Relaxed structures: CeCoSi

One point defect at a time was put into CeCoSi: Si vacancy; Co-on-Si antisite; Ce-on-Co antisite. The perfect cell has 24 atoms. Its lattice was held, and the atoms relaxed.

CeCoSi (P4/nmm), spin-polarized, relaxed in PBEsol (VASP):
{"group": "P4/nmm", "origin": 2, "cell": {"a": 3.951, "c": 6.685}, "sites": [["Ce", "2c", 0.25, 0.25, 0.674], ["Co", "2a", 0.25, 0.75, 0], ["Si", "2c", 0.25, 0.25, 0.1786]]}

A neutral Co-on-Si antisite in CeCoSi (P4/nmm), 24-atom cell, spin-polarized, relaxed in PBEsol (VASP):
{"group": "I4mm", "cell": {"a": 7.901, "c": 13.37}, "sites": [["Ce", "2a", 0, 0, 0.4177], ["Ce", "2a", 0, 0, 0.9191], ["Ce", "4b", 0, 0.5, 0.4124], ["Ce", "8c", 0.2382, 0.2382, 0.5906], ["Co", "2a", 0, 0, 0.6302], ["Co", "8d", 0, 0.2468, 0.7492], ["Co", "8d", 0, 0.2479, 0.2514], ["Si", "2a", 0, 0, 0.1573], ["Si", "4b", 0, 0.5, 0.1636], ["Si", "8c", 0.249, 0.249, 0.8397]]}

A neutral Ce-on-Co antisite in CeCoSi (P4/nmm), 24-atom cell, spin-polarized, relaxed in PBEsol (VASP):
{"group": "I-4m2", "cell": {"a": 7.901, "c": 13.37}, "sites": [["Ce", "2a", 0, 0, 0], ["Ce", "8i", 0, 0.2317, 0.6691], ["Ce", "8i", 0, 0.2453, 0.1629], ["Co", "2b", 0, 0, 0.5], ["Co", "4f", 0, 0.5, 0.0033], ["Co", "8g", 0.2487, 0.2487, 0.5], ["Si", "8i", 0, 0.2511, 0.4119], ["Si", "8i", 0, 0.2862, 0.8912]]}
